Relaxed structures: NaS

In NaS, every Na atom was replaced by Li, K or Cs. Each began in the structure of NaS, and the atoms and the lattice relaxed within its symmetry.

NaS (P-6m2), relaxed in HSE06 (VASP):
{"group": "P-6m2", "cell": {"a": 4.456, "c": 5.313}, "sites": [["Na", "1a", 0, 0, 0], ["Na", "1d", "1/3", "2/3", 0.5], ["S", "2i", "2/3", "1/3", 0.201]]}

NaS (P-6m2), relaxed in LDA (GPAW):
{"group": "P-6m2", "cell": {"a": 4.344, "c": 5.121}, "sites": [["Na", "1a", 0, 0, 0], ["Na", "1d", "1/3", "2/3", 0.5], ["S", "2i", "2/3", "1/3", 0.2111]]}

NaS (P-6m2), relaxed in rSCAN (VASP):
{"group": "P-6m2", "cell": {"a": 4.416, "c": 5.283}, "sites": [["Na", "1a", 0, 0, 0], ["Na", "1d", "1/3", "2/3", 0.5], ["S", "2i", "2/3", "1/3", 0.2033]]}

LiS (P-6m2), unstable to distortion according to a learned potential, relaxed in HSE06 (VASP):
{"group": "P-6m2", "cell": {"a": 3.945, "c": 4.997}, "sites": [["Li", "1a", 0, 0, 0], ["Li", "1d", "1/3", "2/3", 0.5], ["S", "2i", "2/3", "1/3", 0.2123]]}

LiS (P-6m2), unstable to distortion according to a learned potential, relaxed in LDA (GPAW):
{"group": "P-6m2", "cell": {"a": 3.86, "c": 4.876}, "sites": [["Li", "1a", 0, 0, 0], ["Li", "1d", "1/3", "2/3", 0.5], ["S", "2i", "2/3", "1/3", 0.2236]]}

KS (P-6m2), relaxed in HSE06 (VASP):
{"group": "P-6m2", "cell": {"a": 5.04, "c": 5.669}, "sites": [["K", "1a", 0, 0, 0], ["K", "1d", "1/3", "2/3", 0.5], ["S", "2i", "2/3", "1/3", 0.1875]]}

KS (P-6m2), relaxed in LDA (GPAW):
{"group": "P-6m2", "cell": {"a": 4.869, "c": 5.315}, "sites": [["K", "1a", 0, 0, 0], ["K", "1d", "1/3", "2/3", 0.5], ["S", "2i", "2/3", "1/3", 0.2014]]}

CsS (P-6m2), relaxed in HSE06 (VASP):
{"group": "P-6m2", "cell": {"a": 5.582, "c": 5.987}, "sites": [["Cs", "1a", 0, 0, 0], ["Cs", "1d", "1/3", "2/3", 0.5], ["S", "2i", "2/3", "1/3", 0.1765]]}

CsS (P-6m2), relaxed in LDA (GPAW):
{"group": "P-6m2", "cell": {"a": 5.428, "c": 5.424}, "sites": [["Cs", "1a", 0, 0, 0], ["Cs", "1d", "1/3", "2/3", 0.5], ["S", "2i", "2/3", "1/3", 0.1958]]}

CsS (P-6m2), relaxed in rSCAN (VASP):
{"group": "P-6m2", "cell": {"a": 5.596, "c": 5.827}, "sites": [["Cs", "1a", 0, 0, 0], ["Cs", "1d", "1/3", "2/3", 0.5], ["S", "2i", "2/3", "1/3", 0.1823]]}
